Sr6AsP3 (Cm)

This crystal was derived from Sr3P2 (P-3m1) by replacing 25% of the P by As in an ordered pattern.

Method
Structure relaxed by PBEsol in our DFT code. Relaxed separately: the hybrid HSE06 (our DFT code), the machine-learned potential PET-MAD-S 1.6 and r2SCAN (VASP).

Computing times, on virtual CPUs of a shared AMD EPYC server
Method | k-points | One run
PBEsol (our DFT code) | 5×5×5 | 75 s on 1 CPU
r2SCAN (VASP) | 5×5×5 | not given
TASK (VASP) | 5×5×5 | not given
HSE06 (our DFT code) | 3×3×3 | 69 s on 2 CPUs
HSE06 (VASP) | 3×3×3 | not given
PET-MAD-S 1.6 | n/a | under 1 s on 1 CPU
One run is the wall time to compute the 10-atom cell from scratch, at fixed geometry with those k-points, plus any analysis of its bands, orbitals and charges, which differs between methods. Semilocal runs correct the energies, forces and stresses of HSE06 (our DFT code) for a coarse k-mesh, and a single run's time leaves them out.

The formation energy's elemental references include orthorhombic P. The HSE06 k-mesh is coarse, which can put its gap about 0.05 eV off. A review of the runs doubts the band gap, harmonic-mean electron mass, harmonic-mean hole mass and volume per atom from r2SCAN (VASP), HSE06 (our DFT code) and PET-MAD-S 1.6, as this method may have relaxed the cell to another structure than the given one.

Structure
The crystal is monoclinic (Cm). Its primitive cell in extended XYZ format, in Å:
10
Lattice="2.5562 -4.4274 0 -5.112 0.0002 -6.6228 5.1125 0.0001 -6.6232" pbc="T T T"
As 2.554 -1.477 -8.04
P -2.554 -1.474 -8.046
P 0.001 -2.951 -5.191
P 5.113 -2.951 -5.184
Sr -2.541 -4.419 -6.598
Sr -0.016 -0.01 -6.612
Sr -2.561 -1.479 -4.574
Sr 2.562 -1.472 -4.547
Sr 5.144 -2.934 -8.723
Sr -0.03 -2.969 -8.716

Stability
At 0 K, PBEsol finds no imaginary vibration at the zone centre.

Properties
Property | PBEsol | HSE06 | PET-MAD-S 1.6 | r2SCAN
Band gap (eV) | 0.55 | 1.95 | n/a | 1.52
Formation energy (eV/atom) | −1.072 | −1.174 | −1.289 | −1.265
Volume per atom (Å³) | 29.98 | 32.17 | 31.79 | 32.12
Bulk modulus (GPa) | 38 | 32 | 34 | n/a
Harmonic-mean electron mass (m_e) | 0.428 | 0.730 | n/a | 0.706
Harmonic-mean hole mass (m_e) | 0.33 | 0.63 | n/a | 0.66
Shear modulus (GPa) | 18 | 15 | 17 | n/a
Debye temperature from elasticity (K) | 233 | 213 | 230 | n/a

In PBEsol the gap is indirect; the valence edge is mainly P p and As p; the conduction edge is mainly Sr d.